Crystal record: Sr2InBi5 (Cmmm)

Sr2InBi5 was derived from Ca2InBi5 (Fmmm) by replacing Ca by Sr, then relaxing it anew from a structure of space group Cmmm.

The geometry is from r2SCAN (our DFT code, 500 eV cutoff) under symmetry constraints. Values from the hybrid HSE06 (our DFT code) and PBEsol (GPAW) follow a separate relaxation.

Computing times, on virtual CPUs of a shared AMD EPYC server
Method | k-points | One run
r2SCAN (our DFT code) | 5×5×7 | 65 s on 1 CPU
r2SCAN (GPAW) | 5×5×7 | not given
PBEsol (GPAW) | 5×5×7 | not given
rMS-RPBEl (VASP) | 5×5×7 | not given
r2SCAN+SOC (our DFT code) | 5×5×7 | 83 s on 2 CPUs
HSE06 (our DFT code) | 4×4×6 | 83 s on 4 CPUs
HSE03 (our DFT code) | 4×4×6 | 78 s on 4 CPUs
One run is the wall time to compute the 8-atom cell from scratch, at fixed geometry with those k-points, plus any analysis of its bands, orbitals and charges, which differs between methods.

HSE06 tends to make a metal's bands too wide and its moments too large, so a GGA is often nearer to measurement. The density of states is a broadened average over interpolated bands, and can be 20% or more from the value at the Fermi level itself.

The crystal is orthorhombic, Cmmm (No. 65), with a = 9.732 Å, b = 10.268 Å, c = 5.075 Å. Its sites are Sr 4i (0, 0.2403, 0); In 2c (0, 1/2, 1/2); Bi 2d (0, 0, 1/2), 4f (1/4, 1/4, 1/2), 4g (0.262, 0, 0).

At 0 K, rVV10 in our DFT code finds no imaginary vibration at the zone centre, though local-orbital BLYP in the program SIESTA finds a vibration that is very soft or unstable. In r2SCAN another structure, of space group I4/mmm, lies 5 meV/atom lower.

Property | Method and value
Formation energy (eV/atom) | r2SCAN gives −0.468, HSE06 gives −0.453, PBEsol gives −0.469
Volume per atom (Å³) | r2SCAN gives 31.70, HSE06 gives 31.32, PBEsol gives 30.43
Density of states at E_F (states/eV per atom) | r2SCAN gives 0.59, HSE06 gives 0.42, PBEsol gives 0.64

It has no band gap in r2SCAN, and the states at the Fermi level are mainly Bi p. It has none in HSE06 or HSE03 either. Local-orbital BLYP in the program SIESTA disagrees on the volume per atom, giving 35.69 Å³.